Relaxed structures: HfZr2N

In HfZr2N, a fraction x of the Hf atoms was replaced by Ti. Every composition used one cell of 16 atoms with 4 of these sites, and the atoms and the lattice relaxed.

HfZr2N (C2/m), relaxed in r2SCAN (VASP):
{"group": "C2/m", "cell": {"a": 5.504, "b": 9.876, "c": 3.352, "beta": 127.47}, "sites": [["Hf", "2a", 0, 0, 0], ["N", "2d", 0, 0.5, 0.5], ["Zr", "4g", 0, 0.3448, 0]]}

HfZr2N (C2/m), relaxed in PBEsol (GPAW):
{"group": "C2/m", "cell": {"a": 5.487, "b": 9.719, "c": 3.296, "beta": 126.84}, "sites": [["Hf", "2a", 0, 0, 0], ["N", "2d", 0, 0.5, 0.5], ["Zr", "4g", 0, 0.3445, 0]]}

Hf3TiZr8N4 (C2/m), relaxed in PBEsol (GPAW):
{"group": "C2/m", "cell": {"a": 10.778, "b": 9.747, "c": 5.425, "beta": 103.69}, "sites": [["Hf", "2d", 0, 0.5, 0.5], ["Hf", "4i", 0.2482, 0, 0.7433], ["N", "4i", 0.1195, 0, 0.3606], ["N", "4i", 0.1266, 0.5, 0.8778], ["Ti", "2a", 0, 0, 0], ["Zr", "4g", 0, 0.3449, 0], ["Zr", "4h", 0, 0.1548, 0.5], ["Zr", "8j", 0.2476, 0.155, 0.2454]]}

HfTiZr4N2 (C2/m), relaxed in r2SCAN (VASP):
{"group": "C2/m", "cell": {"a": 5.388, "b": 9.915, "c": 5.39, "beta": 103.46}, "sites": [["Hf", "2d", 0, 0.5, 0.5], ["N", "4i", 0.2427, 0, 0.757], ["Ti", "2a", 0, 0, 0], ["Zr", "4g", 0, 0.3459, 0], ["Zr", "4h", 0, 0.1545, 0.5]]}

HfTiZr4N2 (C2/m), relaxed in PBEsol (GPAW):
{"group": "C2/m", "cell": {"a": 5.357, "b": 9.775, "c": 5.363, "beta": 104.39}, "sites": [["Hf", "2d", 0, 0.5, 0.5], ["N", "4i", 0.242, 0, 0.7581], ["Ti", "2a", 0, 0, 0], ["Zr", "4g", 0, 0.3456, 0], ["Zr", "4h", 0, 0.1546, 0.5]]}

HfTi3Zr8N4 (C2/m), relaxed in PBEsol (GPAW):
{"group": "C2/m", "cell": {"a": 10.687, "b": 9.808, "c": 5.294, "beta": 105.39}, "sites": [["Hf", "2b", 0, 0.5, 0], ["N", "4i", 0.1233, 0, 0.8719], ["N", "4i", 0.1309, 0.5, 0.3906], ["Ti", "2c", 0, 0, 0.5], ["Ti", "4i", 0.2484, 0, 0.242], ["Zr", "4g", 0, 0.1536, 0], ["Zr", "4h", 0, 0.3459, 0.5], ["Zr", "8j", 0.2473, 0.1537, 0.745]]}

TiZr2N (C2/m), relaxed in r2SCAN (VASP):
{"group": "C2/m", "cell": {"a": 5.268, "b": 9.968, "c": 3.325, "beta": 129.12}, "sites": [["N", "2d", 0, 0.5, 0.5], ["Ti", "2a", 0, 0, 0], ["Zr", "4g", 0, 0.3469, 0]]}

TiZr2N (C2/m), relaxed in PBEsol (GPAW):
{"group": "C2/m", "cell": {"a": 5.226, "b": 9.847, "c": 3.275, "beta": 128.77}, "sites": [["N", "2d", 0, 0.5, 0.5], ["Ti", "2a", 0, 0, 0], ["Zr", "4g", 0, 0.3469, 0]]}
